Relaxed structures: Y4CNSe2

In Y4CNSe2, one N atom in 4 was replaced by B or S. All runs used one cell of 32 atoms, in which the atoms and the lattice relaxed.

Y4CNSe2 (P2/m), relaxed in r2SCAN:
{"group": "P2/m", "cell": {"a": 6.434, "b": 3.722, "c": 6.854, "beta": 108.25}, "sites": [["C", "1a", 0, 0, 0], ["N", "1e", 0.5, 0.5, 0], ["Se", "1f", 0, 0.5, 0.5], ["Se", "1g", 0.5, 0, 0.5], ["Y", "2m", 0.2652, 0, 0.7991], ["Y", "2n", 0.234, 0.5, 0.2035]]}

Y4CNSe2 (P2/m), relaxed in PBEsol:
{"group": "P2/m", "cell": {"a": 6.358, "b": 3.678, "c": 6.791, "beta": 108.2}, "sites": [["C", "1a", 0, 0, 0], ["N", "1e", 0.5, 0.5, 0], ["Se", "1f", 0, 0.5, 0.5], ["Se", "1g", 0.5, 0, 0.5], ["Y", "2m", 0.2657, 0, 0.7986], ["Y", "2n", 0.2346, 0.5, 0.2041]]}

Y4CNSe2 (P2/m), relaxed in HSE06:
{"group": "P2/m", "cell": {"a": 6.41, "b": 3.708, "c": 6.839, "beta": 108.22}, "sites": [["C", "1a", 0, 0, 0], ["N", "1e", 0.5, 0.5, 0], ["Se", "1f", 0, 0.5, 0.5], ["Se", "1g", 0.5, 0, 0.5], ["Y", "2m", 0.2652, 0, 0.7993], ["Y", "2n", 0.2339, 0.5, 0.2032]]}

Y4CNSe2 (P2/m), relaxed in HSEsol:
{"group": "P2/m", "cell": {"a": 6.36, "b": 3.68, "c": 6.783, "beta": 108.23}, "sites": [["C", "1a", 0, 0, 0], ["N", "1e", 0.5, 0.5, 0], ["Se", "1f", 0, 0.5, 0.5], ["Se", "1g", 0.5, 0, 0.5], ["Y", "2m", 0.2654, 0, 0.7988], ["Y", "2n", 0.2344, 0.5, 0.2038]]}

B substituting for N in Y4CNSe2 (P2/m), 1 in 4, relaxed in r2SCAN:
{"group": "C2/m", "cell": {"a": 12.993, "b": 15.0, "c": 7.837, "beta": 123.56}, "sites": [["B", "2a", 0, 0, 0], ["C", "8j", 0.2453, 0.3731, 0.0005], ["N", "2b", 0, 0.5, 0], ["N", "4g", 0, 0.2551, 0], ["Se", "2c", 0, 0, 0.5], ["Se", "2d", 0, 0.5, 0.5], ["Se", "4h", 0, 0.2526, 0.5], ["Se", "8j", 0.2489, 0.3745, 0.4964], ["Y", "4i", 0.2358, 0.5, 0.2033], ["Y", "4i", 0.2383, 0, 0.2092], ["Y", "8j", 0.0159, 0.1264, 0.7927], ["Y", "8j", 0.0168, 0.3751, 0.8002], ["Y", "8j", 0.2339, 0.2498, 0.2022]]}

B substituting for N in Y4CNSe2 (P2/m), 1 in 4, relaxed in PBEsol:
{"group": "C2/m", "cell": {"a": 12.835, "b": 14.824, "c": 7.75, "beta": 123.51}, "sites": [["B", "2a", 0, 0, 0], ["C", "8j", 0.2459, 0.3733, 0.0006], ["N", "2b", 0, 0.5, 0], ["N", "4g", 0, 0.2544, 0], ["Se", "2c", 0, 0, 0.5], ["Se", "2d", 0, 0.5, 0.5], ["Se", "4h", 0, 0.2529, 0.5], ["Se", "8j", 0.2492, 0.3747, 0.497], ["Y", "4i", 0.236, 0.5, 0.204], ["Y", "4i", 0.2391, 0, 0.2102], ["Y", "8j", 0.0157, 0.1272, 0.7916], ["Y", "8j", 0.0162, 0.3753, 0.7995], ["Y", "8j", 0.2339, 0.2497, 0.203]]}

B substituting for N in Y4CNSe2 (P2/m), 1 in 4, relaxed in HSE06:
{"group": "C2/m", "cell": {"a": 12.948, "b": 14.947, "c": 7.819, "beta": 123.52}, "sites": [["B", "2a", 0, 0, 0], ["C", "8j", 0.2452, 0.3731, 0.0006], ["N", "2b", 0, 0.5, 0], ["N", "4g", 0, 0.2553, 0], ["Se", "2c", 0, 0, 0.5], ["Se", "2d", 0, 0.5, 0.5], ["Se", "4h", 0, 0.2526, 0.5], ["Se", "8j", 0.2488, 0.3745, 0.4963], ["Y", "4i", 0.2357, 0.5, 0.203], ["Y", "4i", 0.2382, 0, 0.2087], ["Y", "8j", 0.016, 0.1262, 0.793], ["Y", "8j", 0.0169, 0.375, 0.8005], ["Y", "8j", 0.2338, 0.2498, 0.2017]]}

B substituting for N in Y4CNSe2 (P2/m), 1 in 4, relaxed in HSEsol:
{"group": "C2/m", "cell": {"a": 12.847, "b": 14.832, "c": 7.754, "beta": 123.54}, "sites": [["B", "2a", 0, 0, 0], ["C", "8j", 0.2453, 0.3731, 0.0005], ["N", "2b", 0, 0.5, 0], ["N", "4g", 0, 0.2549, 0], ["Se", "2c", 0, 0, 0.5], ["Se", "2d", 0, 0.5, 0.5], ["Se", "4h", 0, 0.2528, 0.5], ["Se", "8j", 0.249, 0.3746, 0.4965], ["Y", "4i", 0.2358, 0.5, 0.2036], ["Y", "4i", 0.2386, 0, 0.2095], ["Y", "8j", 0.0158, 0.1266, 0.7923], ["Y", "8j", 0.0165, 0.3751, 0.7999], ["Y", "8j", 0.2338, 0.2497, 0.2023]]}

S substituting for N in Y4CNSe2 (P2/m), 1 in 4, relaxed in r2SCAN:
{"group": "C2/m", "cell": {"a": 13.021, "b": 15.03, "c": 7.838, "beta": 123.61}, "sites": [["C", "8j", 0.2496, 0.3744, 0.0028], ["N", "2b", 0, 0.5, 0], ["N", "4g", 0, 0.2525, 0], ["S", "2a", 0, 0, 0], ["Se", "2c", 0, 0, 0.5], ["Se", "2d", 0, 0.5, 0.5], ["Se", "4h", 0, 0.2569, 0.5], ["Se", "8j", 0.2489, 0.1248, 0.4985], ["Y", "4i", 0.236, 0.5, 0.2055], ["Y", "4i", 0.2485, 0, 0.21], ["Y", "8j", 0.0162, 0.3766, 0.8026], ["Y", "8j", 0.0198, 0.1348, 0.7877], ["Y", "8j", 0.2334, 0.2498, 0.2025]]}

S substituting for N in Y4CNSe2 (P2/m), 1 in 4, relaxed in PBEsol:
{"group": "C2/m", "cell": {"a": 12.861, "b": 14.85, "c": 7.757, "beta": 123.52}, "sites": [["C", "8j", 0.2496, 0.3744, 0.0025], ["N", "2b", 0, 0.5, 0], ["N", "4g", 0, 0.2523, 0], ["S", "2a", 0, 0, 0], ["Se", "2c", 0, 0, 0.5], ["Se", "2d", 0, 0.5, 0.5], ["Se", "4h", 0, 0.2573, 0.5], ["Se", "8j", 0.2489, 0.1247, 0.4984], ["Y", "4i", 0.2359, 0.5, 0.2058], ["Y", "4i", 0.2483, 0, 0.2106], ["Y", "8j", 0.0157, 0.3767, 0.8019], ["Y", "8j", 0.0192, 0.1348, 0.7872], ["Y", "8j", 0.2334, 0.2498, 0.2033]]}

S substituting for N in Y4CNSe2 (P2/m), 1 in 4, relaxed in HSE06:
{"group": "C2/m", "cell": {"a": 12.97, "b": 14.972, "c": 7.817, "beta": 123.56}, "sites": [["C", "8j", 0.2495, 0.3744, 0.0027], ["N", "2b", 0, 0.5, 0], ["N", "4g", 0, 0.2525, 0], ["S", "2a", 0, 0, 0], ["Se", "2c", 0, 0, 0.5], ["Se", "2d", 0, 0.5, 0.5], ["Se", "4h", 0, 0.2571, 0.5], ["Se", "8j", 0.2489, 0.1247, 0.4985], ["Y", "4i", 0.2361, 0.5, 0.2052], ["Y", "4i", 0.2484, 0, 0.2097], ["Y", "8j", 0.0164, 0.3766, 0.8028], ["Y", "8j", 0.0198, 0.1348, 0.7877], ["Y", "8j", 0.2333, 0.2497, 0.2023]]}

S substituting for N in Y4CNSe2 (P2/m), 1 in 4, relaxed in HSEsol:
{"group": "C2/m", "cell": {"a": 12.866, "b": 14.855, "c": 7.752, "beta": 123.57}, "sites": [["C", "8j", 0.2494, 0.3744, 0.0025], ["N", "2b", 0, 0.5, 0], ["N", "4g", 0, 0.2524, 0], ["S", "2a", 0, 0, 0], ["Se", "2c", 0, 0, 0.5], ["Se", "2d", 0, 0.5, 0.5], ["Se", "4h", 0, 0.2573, 0.5], ["Se", "8j", 0.2489, 0.1247, 0.4985], ["Y", "4i", 0.236, 0.5, 0.2056], ["Y", "4i", 0.2483, 0, 0.2104], ["Y", "8j", 0.016, 0.3767, 0.8021], ["Y", "8j", 0.0193, 0.1347, 0.7872], ["Y", "8j", 0.2334, 0.2497, 0.2029]]}
